Computed properties of Hf2RuNi (Fm-3m)

Hf2RuNi was built from Hf2RuNi (P4/mmm; itself made from CoFe by substitution) by rearranging the Ni and Ru atoms into a pattern of space group Fm-3m.

How was it computed?
We optimised the atoms and lattice with plane-wave PBE in GPAW, keeping the symmetry. For comparison we relaxed it with the machine-learned potential SevenNet-l3i5.

Computing times, on virtual CPUs of a shared server
Method | k-points | One run
PBE (GPAW) | 9×9×9 | 54 s on 2 CPUs
SevenNet-l3i5 | n/a | under 1 s on 1 CPU
One run is the wall time to compute the 4-atom cell from scratch, at fixed geometry with those k-points, plus any analysis of its bands, orbitals and charges, which differs between methods.

The density of states is a broadened average over interpolated bands, and can be 20% or more from the value at the Fermi level itself. The properties listed below are for a state with no moment on Ni. The Fermi velocity is from interpolated bands, which at times puts it 10 to 20% too low.

Where are the atoms?
The crystal is cubic (Fm-3m). Its primitive cell in JSON:
{"lattice_angstrom": [[0.0, 3.2241, 3.2241], [3.2241, 0.0, 3.2241], [3.2241, 3.2241, 0.0]], "species": ["Ni", "Ru", "Hf", "Hf"], "fractional": [[0.5, 0.5, 0.0], [0.0, 0.0, 0.5], [0.75, 0.75, 0.25], [0.25, 0.25, 0.75]]}

What is known of its stability?
At 0 K, PBE finds no imaginary vibration at the zone centre, though SevenNet-l3i5 finds a vibration that is very soft or unstable.

What does the calculation predict?
Property | PBE | SevenNet-l3i5
Formation energy (eV/atom) | −0.545 | −0.598
Volume per atom (Å³) | 16.76 | 16.75
Bulk modulus (GPa) | 172 | 179
Density of states at E_F (states/eV per atom) | 0.78 | n/a
Shear modulus (GPa) | 51 | 29
Debye temperature from elasticity (K) | 260 | 199
Highest phonon at Γ (cm⁻¹) | 161 | 115
Mean Fermi velocity (10⁵ m/s) | 3.9 | n/a

It has no band gap in PBE, and the states at the Fermi level are mainly Ni d and Hf d.